Crystal record: Sc4AlInN6 (Pm)

Sc4AlInN6 was modelled from Sc2InN3 (P21/m; itself made from ScN by substitution) by replacing 50% of the In by Al in an ordered pattern.

Our DFT code relaxed the cell in PBEsol, with our DFT code's soft PAW datasets, plane waves to 420 eV, Gaussian smearing of 0.02 eV. That geometry also served for the hybrid HSE06 (VASP). A copy was also relaxed with the machine-learned potential PET-OMat-S.

Computing times, on virtual CPUs of a shared Intel Xeon (Granite Rapids) server
Method | k-points | One run
PBEsol (our DFT code) | 4×7×3 | 91 s on 1 CPU
r2SCAN+D3(BJ)-ATM (our DFT code) | 4×7×3 | 37 s on 1 CPU
HSE06 (VASP) | 3×4×2 | not given
PET-OMat-S | n/a | under 1 s on 1 CPU
One run is the wall time to compute the 12-atom cell from scratch, at fixed geometry with those k-points, plus any analysis of its bands, orbitals and charges, which differs between methods.

data_Sc4AlInN6
_symmetry_space_group_name_H-M 'Pm'
_symmetry_Int_Tables_number 6
_cell_length_a 5.417
_cell_length_b 3.151
_cell_length_c 7.699
_cell_angle_alpha 90
_cell_angle_beta 90.53
_cell_angle_gamma 90
loop_
_atom_site_label
_atom_site_fract_x
_atom_site_fract_y
_atom_site_fract_z
N1 0.588 0.5 0.829
N2 0.4289 0 0.1638
N3 0.2426 0.5 0.5128
N4 0.0754 0 0.8262
N5 0.9105 0.5 0.1579
N6 0.7531 0 0.5147
Sc1 0.7505 0 0.9946
Sc2 0.5905 0.5 0.3353
Sc3 0.4139 0 0.6658
Sc4 0.2493 0.5 0.9944
Al1 0.9127 0.5 0.6707
In1 0.0845 0 0.3348

Property | PBEsol | HSE06 | PET-OMat-S
Band gap (eV) | 0.83 | 1.99 | n/a
Formation energy (eV/atom) | −1.493 | n/a | −1.404
Volume per atom (Å³) | 10.95 | n/a | 11.30
Bulk modulus (GPa) | 211 | n/a | 193
Shear modulus (GPa) | 139 | n/a | 124

In PBEsol the gap is direct; the valence edge is mainly N p; the conduction edge is mainly Sc d. Local-orbital LDA in the program SIESTA disagrees on the formation energy, giving −1.979 eV/atom.

At 0 K, PBEsol finds no imaginary vibration at the zone centre. Its PBEsol energy of mixing from Sc2InN3 and Sc2AlN3 in the P21/m structure is +26 meV/atom.